Relaxed structures: ThGe2

The outermost plane of Th on both faces of a (001) film of ThGe2 was replaced by Sc, Zr or Hf. The film has 15 atoms in its cell. They relaxed, at the in-plane lattice that an earlier step gave it.

A (001) film of ThGe2, about 10 Å thick, relaxed in PBEsol:
15
Lattice="8.63 0.0013 0 -0.9825 3.9978 0 0 0 20.938" pbc="T T F"
Ge 7.639 1.877 6.426
Th 1.632 0.401 6.558
Ge 3.312 2.934 6.917
Th 5.941 3.58 8.366
Ge 4.105 1.009 8.485
Ge 0.31 2.196 8.536
Th 1.763 0.433 10.469
Ge 7.293 1.792 10.469
Ge 3.612 3.007 10.469
Ge 0.31 2.196 12.402
Ge 4.105 1.009 12.453
Th 5.941 3.58 12.572
Ge 3.312 2.934 14.021
Th 1.632 0.401 14.38
Ge 7.639 1.877 14.512

A (001) film of ThGe2, about 10 Å thick, relaxed in r2SCAN:
15
Lattice="8.63 0.0013 0 -0.9825 3.9978 0 0 0 20.938" pbc="T T F"
Ge 7.633 1.876 6.389
Th 1.64 0.403 6.499
Ge 3.367 2.947 6.798
Th 5.911 3.572 8.338
Ge 4.074 1.001 8.42
Ge 0.291 2.191 8.51
Th 1.777 0.437 10.469
Ge 7.326 1.8 10.469
Ge 3.61 3.007 10.469
Ge 0.291 2.191 12.428
Ge 4.074 1.001 12.518
Th 5.911 3.572 12.6
Ge 3.367 2.947 14.14
Th 1.64 0.403 14.439
Ge 7.633 1.876 14.549

A (001) film of ThGe2, about 10 Å thick, with Sc for the outermost Th, relaxed in PBEsol:
15
Lattice="8.63 0.0013 0 -0.9825 3.9978 0 0 0 21.0863" pbc="T T F"
Ge 7.81 1.919 6.488
Sc 1.515 0.372 6.886
Ge 2.866 2.824 7.431
Th 6.041 3.604 8.382
Ge 4.298 1.056 8.615
Ge 0.323 2.199 8.654
Th 1.887 0.464 10.543
Ge 7.253 1.783 10.543
Ge 3.698 3.029 10.543
Ge 0.323 2.199 12.433
Ge 4.298 1.056 12.471
Th 6.041 3.604 12.704
Ge 2.866 2.824 13.655
Sc 1.515 0.372 14.2
Ge 7.81 1.919 14.598

A (001) film of ThGe2, about 10 Å thick, with Zr for the outermost Th, relaxed in PBEsol:
15
Lattice="8.63 0.0013 0 -0.9825 3.9978 0 0 0 21.0863" pbc="T T F"
Ge 7.827 1.924 6.521
Zr 1.544 0.379 6.978
Ge 2.988 2.854 7.081
Th 5.975 3.588 8.397
Ge 4.184 1.028 8.498
Ge 0.346 2.205 8.685
Th 1.885 0.463 10.543
Ge 7.246 1.781 10.543
Ge 3.688 3.026 10.543
Ge 0.346 2.205 12.401
Ge 4.184 1.028 12.588
Th 5.975 3.588 12.689
Ge 2.988 2.854 14.005
Zr 1.544 0.379 14.108
Ge 7.827 1.924 14.566

A (001) film of ThGe2, about 10 Å thick, with Hf for the outermost Th, relaxed in PBEsol:
15
Lattice="8.63 0.0013 0 -0.9825 3.9978 0 0 0 21.0863" pbc="T T F"
Ge 7.862 1.932 6.511
Hf 1.529 0.376 7.028
Ge 2.953 2.845 7.081
Th 5.986 3.591 8.384
Ge 4.193 1.031 8.486
Ge 0.34 2.203 8.709
Th 1.905 0.468 10.543
Ge 7.212 1.773 10.543
Ge 3.703 3.03 10.543
Ge 0.34 2.203 12.377
Ge 4.193 1.031 12.6
Th 5.986 3.591 12.703
Ge 2.953 2.845 14.005
Hf 1.529 0.376 14.058
Ge 7.862 1.932 14.576

A (001) film of ThGe2, about 10 Å thick, with Hf for the outermost Th, relaxed in r2SCAN:
15
Lattice="8.63 0.0013 0 -0.9825 3.9978 0 0 0 21.0863" pbc="T T F"
Ge 7.86 1.932 6.471
Hf 1.561 0.384 6.949
Ge 3.05 2.869 6.918
Th 5.93 3.577 8.347
Ge 4.116 1.012 8.434
Ge 0.347 2.205 8.652
Th 1.865 0.458 10.543
Ge 7.282 1.79 10.543
Ge 3.67 3.022 10.543
Ge 0.347 2.205 12.434
Ge 4.116 1.012 12.652
Th 5.93 3.577 12.74
Hf 1.561 0.384 14.137
Ge 3.05 2.869 14.168
Ge 7.86 1.932 14.615
